Relaxed structures: FePt12In3

One point defect at a time was put into FePt12In3: Pt vacancy (site 1 of 5); Pt vacancy (site 3 of 5). The perfect cell has 32 atoms. Its lattice was held, and the atoms relaxed.

FePt12In3 (P4/mmm), spin-polarized, relaxed in r2SCAN+rVV10:
{"group": "P4/mmm", "cell": {"a": 3.974, "c": 15.825}, "sites": [["Fe", "1a", 0, 0, 0], ["In", "1b", 0, 0, 0.5], ["In", "2g", 0, 0, 0.246], ["Pt", "1c", 0.5, 0.5, 0], ["Pt", "1d", 0.5, 0.5, 0.5], ["Pt", "2h", 0.5, 0.5, 0.2452], ["Pt", "4i", 0, 0.5, 0.1167], ["Pt", "4i", 0, 0.5, 0.3729]]}

A neutral Pt vacancy (site 1 of 5) in FePt12In3 (P4/mmm), 32-atom cell, spin-polarized, relaxed in r2SCAN:
{"group": "I4/mmm", "cell": {"a": 5.642, "c": 31.783}, "sites": [["Fe", "4c", 0, 0.5, 0], ["In", "4d", 0, 0.5, 0.25], ["In", "8g", 0, 0.5, 0.1214], ["Pt", "2b", 0, 0, 0.5], ["Pt", "4e", 0, 0, 0.1212], ["Pt", "4e", 0, 0, 0.2493], ["Pt", "4e", 0, 0, 0.3788], ["Pt", "16m", 0.2439, 0.2439, 0.0557], ["Pt", "16m", 0.2493, 0.2493, 0.3143]]}

A neutral Pt vacancy (site 1 of 5) in FePt12In3 (P4/mmm), 32-atom cell, spin-polarized, relaxed in PBEsol:
{"group": "I4/mmm", "cell": {"a": 5.608, "c": 31.61}, "sites": [["Fe", "4c", 0, 0.5, 0], ["In", "4d", 0, 0.5, 0.25], ["In", "8g", 0, 0.5, 0.1213], ["Pt", "2b", 0, 0, 0.5], ["Pt", "4e", 0, 0, 0.1208], ["Pt", "4e", 0, 0, 0.2494], ["Pt", "4e", 0, 0, 0.3795], ["Pt", "16m", 0.2436, 0.2436, 0.0554], ["Pt", "16m", 0.2493, 0.2493, 0.3145]]}

A neutral Pt vacancy (site 1 of 5) in FePt12In3 (P4/mmm), 32-atom cell, spin-polarized, relaxed in r2SCAN+rVV10:
{"group": "I4/mmm", "cell": {"a": 5.62, "c": 31.65}, "sites": [["Fe", "4c", 0, 0.5, 0], ["In", "4d", 0, 0.5, 0.25], ["In", "8g", 0, 0.5, 0.1213], ["Pt", "2b", 0, 0, 0.5], ["Pt", "4e", 0, 0, 0.1213], ["Pt", "4e", 0, 0, 0.2493], ["Pt", "4e", 0, 0, 0.379], ["Pt", "16m", 0.2437, 0.2437, 0.0557], ["Pt", "16m", 0.2492, 0.2492, 0.3143]]}

A neutral Pt vacancy (site 3 of 5) in FePt12In3 (P4/mmm), 32-atom cell, spin-polarized, relaxed in r2SCAN:
{"group": "I4mm", "cell": {"a": 5.642, "c": 31.783}, "sites": [["Fe", "4b", 0, 0.5, 0.0009], ["In", "4b", 0, 0.5, 0.123], ["In", "4b", 0, 0.5, 0.2493], ["In", "4b", 0, 0.5, 0.377], ["Pt", "2a", 0, 0, 0.0008], ["Pt", "2a", 0, 0, 0.2491], ["Pt", "2a", 0, 0, 0.3772], ["Pt", "2a", 0, 0, 0.4999], ["Pt", "2a", 0, 0, 0.6227], ["Pt", "2a", 0, 0, 0.7504], ["Pt", "2a", 0, 0, 0.878], ["Pt", "8c", 0.2478, 0.2478, 0.1855], ["Pt", "8c", 0.2489, 0.2489, 0.0589], ["Pt", "8c", 0.2499, 0.2499, 0.4419], ["Pt", "8c", 0.2499, 0.2499, 0.3134]]}

A neutral Pt vacancy (site 3 of 5) in FePt12In3 (P4/mmm), 32-atom cell, spin-polarized, relaxed in PBEsol:
{"group": "I4mm", "cell": {"a": 5.608, "c": 31.61}, "sites": [["Fe", "4b", 0, 0.5, 0.0009], ["In", "4b", 0, 0.5, 0.1229], ["In", "4b", 0, 0.5, 0.2493], ["In", "4b", 0, 0.5, 0.3771], ["Pt", "2a", 0, 0, 0.0008], ["Pt", "2a", 0, 0, 0.249], ["Pt", "2a", 0, 0, 0.3773], ["Pt", "2a", 0, 0, 0.5], ["Pt", "2a", 0, 0, 0.6225], ["Pt", "2a", 0, 0, 0.7504], ["Pt", "2a", 0, 0, 0.878], ["Pt", "8c", 0.2481, 0.2481, 0.1855], ["Pt", "8c", 0.2489, 0.2489, 0.0588], ["Pt", "8c", 0.2498, 0.2498, 0.442], ["Pt", "8c", 0.2499, 0.2499, 0.3135]]}

A neutral Pt vacancy (site 3 of 5) in FePt12In3 (P4/mmm), 32-atom cell, spin-polarized, relaxed in r2SCAN+rVV10:
{"group": "I4mm", "cell": {"a": 5.62, "c": 31.65}, "sites": [["Fe", "4b", 0, 0.5, 0.0009], ["In", "4b", 0, 0.5, 0.123], ["In", "4b", 0, 0.5, 0.2493], ["In", "4b", 0, 0.5, 0.377], ["Pt", "2a", 0, 0, 0.0008], ["Pt", "2a", 0, 0, 0.2491], ["Pt", "2a", 0, 0, 0.3771], ["Pt", "2a", 0, 0, 0.5], ["Pt", "2a", 0, 0, 0.6227], ["Pt", "2a", 0, 0, 0.7503], ["Pt", "2a", 0, 0, 0.8779], ["Pt", "8c", 0.2476, 0.2476, 0.1854], ["Pt", "8c", 0.2487, 0.2487, 0.0591], ["Pt", "8c", 0.2498, 0.2498, 0.4419], ["Pt", "8c", 0.25, 0.25, 0.3134]]}
